Relaxed structures: La3CdAlS7

One point defect at a time was put into La3CdAlS7: S vacancy (site 1 of 3); S vacancy (site 3 of 3); S interstitial. The perfect cell has 24 atoms. Its lattice was held, and the atoms relaxed.

La3CdAlS7 (P63), relaxed in HSE06:
{"group": "P6_3", "cell": {"a": 10.232, "c": 6.194}, "sites": [["Al", "2b", "1/3", "2/3", 0.9081], ["Cd", "2a", 0, 0, 0.2718], ["La", "6c", 0.1402, 0.3775, 0.4875], ["S", "2b", "1/3", "2/3", 0.2691], ["S", "6c", 0.095, 0.2482, 0.0378], ["S", "6c", 0.1038, 0.5835, 0.7594]]}

La3CdAlS7 (P63), relaxed in PBEsol:
{"group": "P6_3", "cell": {"a": 10.137, "c": 6.052}, "sites": [["Al", "2b", "1/3", "2/3", 0.9124], ["Cd", "2a", 0, 0, 0.2625], ["La", "6c", 0.1397, 0.3758, 0.493], ["S", "2b", "1/3", "2/3", 0.2805], ["S", "6c", 0.0951, 0.252, 0.0259], ["S", "6c", 0.1, 0.5812, 0.7636]]}

La3CdAlS7 (P63), relaxed in r2SCAN:
{"group": "P6_3", "cell": {"a": 10.26, "c": 6.199}, "sites": [["Al", "2b", "1/3", "2/3", 0.9084], ["Cd", "2a", 0, 0, 0.2717], ["La", "6c", 0.1404, 0.3774, 0.4878], ["S", "2b", "1/3", "2/3", 0.2689], ["S", "6c", 0.095, 0.2481, 0.0361], ["S", "6c", 0.1037, 0.5826, 0.7608]]}

A neutral S vacancy (site 1 of 3) in La3CdAlS7 (P63), 24-atom cell, relaxed in HSE06:
{"group": "P3", "cell": {"a": 10.232, "c": 6.194}, "sites": [["Al", "1a", 0, 0, 0.4635], ["Al", "1c", "2/3", "1/3", 0.903], ["Cd", "1b", "1/3", "2/3", 0.2718], ["Cd", "1b", "1/3", "2/3", 0.7683], ["La", "3d", 0.0939, 0.8051, 0.9886], ["La", "3d", 0.4705, 0.0447, 0.4802], ["S", "1c", "2/3", "1/3", 0.2636], ["S", "3d", 0.0861, 0.515, 0.0365], ["S", "3d", 0.1783, 0.7615, 0.5368], ["S", "3d", 0.223, 0.0789, 0.255], ["S", "3d", 0.4366, 0.2507, 0.7548]]}

A neutral S vacancy (site 1 of 3) in La3CdAlS7 (P63), 24-atom cell, relaxed in PBEsol:
{"group": "P3", "cell": {"a": 10.137, "c": 6.052}, "sites": [["Al", "1a", 0, 0, 0.4757], ["Al", "1c", "2/3", "1/3", 0.9077], ["Cd", "1b", "1/3", "2/3", 0.2617], ["Cd", "1b", "1/3", "2/3", 0.7584], ["La", "3d", 0.0952, 0.8053, 0.9941], ["La", "3d", 0.4699, 0.0428, 0.486], ["S", "1c", "2/3", "1/3", 0.2756], ["S", "3d", 0.0823, 0.5108, 0.024], ["S", "3d", 0.1741, 0.7611, 0.524], ["S", "3d", 0.2254, 0.0809, 0.2614], ["S", "3d", 0.4326, 0.2483, 0.7595]]}

A neutral S vacancy (site 1 of 3) in La3CdAlS7 (P63), 24-atom cell, relaxed in r2SCAN:
{"group": "P3", "cell": {"a": 10.26, "c": 6.199}, "sites": [["Al", "1a", 0, 0, 0.4634], ["Al", "1c", "2/3", "1/3", 0.9036], ["Cd", "1b", "1/3", "2/3", 0.2715], ["Cd", "1b", "1/3", "2/3", 0.7681], ["La", "3d", 0.0943, 0.8056, 0.9889], ["La", "3d", 0.4708, 0.0446, 0.4808], ["S", "1c", "2/3", "1/3", 0.2638], ["S", "3d", 0.0862, 0.515, 0.0344], ["S", "3d", 0.1785, 0.7613, 0.5346], ["S", "3d", 0.2234, 0.08, 0.2567], ["S", "3d", 0.4364, 0.2496, 0.7565]]}

A neutral S vacancy (site 3 of 3) in La3CdAlS7 (P63), 24-atom cell, relaxed in HSE06:
23
Lattice="0 0 -6.194 5.1161 -8.8614 0 -5.1161 -8.8614 0" pbc="T T T"
S 3.09 -8.019 -5.95
S -3.352 -7.495 -5.987
S 0.366 -2.231 -5.916
S 1.578 -13.103 -4.573
S 0.337 -9.798 -4.582
Cd -5.092 -8.868 -4.513
S 0.061 -5.87 -4.517
Al -0.309 -11.919 -3.822
La 1.981 -7.646 -3.162
La -2.465 -6.728 -3.206
La 0.458 -3.315 -3.118
S -0.298 -15.504 -2.876
S -3.025 -9.733 -2.895
S 3.389 -10.217 -2.828
S -0.058 -11.841 -1.486
S -0.317 -7.913 -1.491
S 1.96 -5.13 -1.473
S -1.591 -4.608 -1.479
Cd -5.084 -8.855 -1.407
Al 0.029 -5.886 -0.562
La 2.424 -10.987 -0.063
La -1.904 -10.091 -0.071
La -0.459 -14.344 -0.035

A neutral S vacancy (site 3 of 3) in La3CdAlS7 (P63), 24-atom cell, relaxed in PBEsol:
23
Lattice="0 0 -6.0521 5.0686 -8.7792 0 -5.0686 -8.7792 0" pbc="T T T"
La -0.457 -14.234 -6.042
S 3.021 -7.949 -5.891
S -3.31 -7.389 -5.931
S 0.377 -2.237 -5.853
Cd -5.05 -8.787 -4.462
S 1.586 -12.989 -4.426
S 0.336 -9.685 -4.438
S 0.062 -5.819 -4.345
Al -0.33 -11.816 -3.699
La 1.974 -7.588 -3.052
La -2.457 -6.671 -3.099
La 0.464 -3.274 -3.023
S -0.321 -15.323 -2.89
S -2.948 -9.648 -2.908
S 3.34 -10.158 -2.838
S -0.061 -11.734 -1.378
Cd -5.039 -8.777 -1.434
S -0.315 -7.871 -1.428
S 1.976 -5.062 -1.414
S -1.6 -4.549 -1.422
Al 0.033 -5.829 -0.524
La 2.416 -10.879 -0.021
La -1.901 -9.977 -0.032

A neutral S vacancy (site 3 of 3) in La3CdAlS7 (P63), 24-atom cell, relaxed in r2SCAN:
23
Lattice="0 0 -6.1994 5.1298 -8.8851 0 -5.1298 -8.8851 0" pbc="T T T"
S 3.1 -8.043 -5.968
S -3.362 -7.514 -6.003
S 0.365 -2.234 -5.933
S 1.587 -13.133 -4.57
S 0.331 -9.822 -4.579
Cd -5.106 -8.892 -4.517
S 0.061 -5.887 -4.521
Al -0.296 -11.946 -3.818
La 1.987 -7.668 -3.162
La -2.472 -6.749 -3.205
La 0.454 -3.324 -3.118
S -0.3 -15.551 -2.89
S -3.036 -9.76 -2.909
S 3.395 -10.246 -2.844
S -0.057 -11.873 -1.488
S -0.309 -7.937 -1.482
S 1.962 -5.135 -1.463
S -1.6 -4.627 -1.471
Cd -5.099 -8.881 -1.409
Al 0.03 -5.903 -0.56
La 2.434 -11.014 -0.059
La -1.911 -10.115 -0.069
La -0.459 -14.382 -0.03

A neutral S interstitial in La3CdAlS7 (P63), 24-atom cell, relaxed in HSE06:
25
Lattice="0 0 -6.194 5.1161 -8.8614 0 -5.1161 -8.8614 0" pbc="T T T"
S 3.065 -8.054 -5.965
S -3.333 -7.648 -5.987
S 0.295 -2.298 -5.992
S 1.652 -13.169 -4.652
S -1.901 -12.706 -4.569
S 0.296 -9.941 -4.614
S 0.055 -5.864 -4.483
Cd 0.014 -0.069 -4.541
Al 0.024 -11.95 -3.683
La -2.549 -6.708 -3.317
La 1.968 -7.671 -3.154
La 0.543 -3.311 -3.198
S -0.31 -15.586 -2.887
S 3.436 -10.239 -2.926
S -2.981 -9.71 -2.892
S 0.114 -12.143 -1.465
S 0.308 -9.307 -1.542
S -0.422 -7.399 -1.494
S 2.098 -5.006 -1.489
S -1.541 -4.586 -1.539
Cd -5.044 -8.927 -1.45
Al 0.205 -5.457 -0.437
La 2.428 -10.94 -0.146
La -1.932 -10.399 -0.132
La -0.448 -14.525 -0.032

A neutral S interstitial in La3CdAlS7 (P63), 24-atom cell, relaxed in PBEsol:
25
Lattice="0 0 -6.0521 5.0686 -8.7792 0 -5.0686 -8.7792 0" pbc="T T T"
La -0.444 -14.403 -6.049
S 2.991 -7.973 -5.903
S -3.292 -7.554 -5.915
S 0.308 -2.323 -5.926
S 1.666 -13.061 -4.523
S -1.917 -12.592 -4.455
S 0.292 -9.809 -4.493
Cd 0.007 -0.069 -4.492
S 0.047 -5.814 -4.303
Al 0.019 -11.835 -3.59
La -2.525 -6.673 -3.195
La 0.532 -3.266 -3.1
La 1.955 -7.594 -3.039
S -0.324 -15.405 -2.884
S 3.375 -10.171 -2.932
S -2.921 -9.621 -2.895
S 0.318 -9.287 -1.503
Cd -5.013 -8.839 -1.471
S 2.121 -4.945 -1.46
S -1.561 -4.553 -1.481
S 0.122 -12.028 -1.378
S -0.406 -7.353 -1.382
Al 0.226 -5.36 -0.386
La 2.42 -10.837 -0.108
La -1.923 -10.267 -0.112

A neutral S interstitial in La3CdAlS7 (P63), 24-atom cell, relaxed in r2SCAN:
25
Lattice="0 0 -6.1994 5.1298 -8.8851 0 -5.1298 -8.8851 0" pbc="T T T"
S 3.071 -8.073 -5.981
S -3.347 -7.657 -6
S 0.301 -2.285 -6.006
S 1.661 -13.2 -4.647
S -1.905 -12.734 -4.57
S 0.295 -9.963 -4.611
S 0.054 -5.879 -4.488
Cd 0.016 -0.063 -4.545
Al 0.025 -11.981 -3.688
La -2.555 -6.725 -3.314
La 1.974 -7.692 -3.158
La 0.546 -3.318 -3.2
S -0.313 -15.629 -2.899
S 3.446 -10.27 -2.94
S -2.989 -9.732 -2.904
S 0.119 -12.183 -1.472
S 0.322 -9.348 -1.543
Cd -5.061 -8.949 -1.45
S -0.43 -7.441 -1.477
S 2.094 -5.022 -1.483
S -1.546 -4.605 -1.528
Al 0.201 -5.497 -0.441
La 2.44 -10.972 -0.137
La -1.935 -10.407 -0.133
La -0.453 -14.561 -0.03
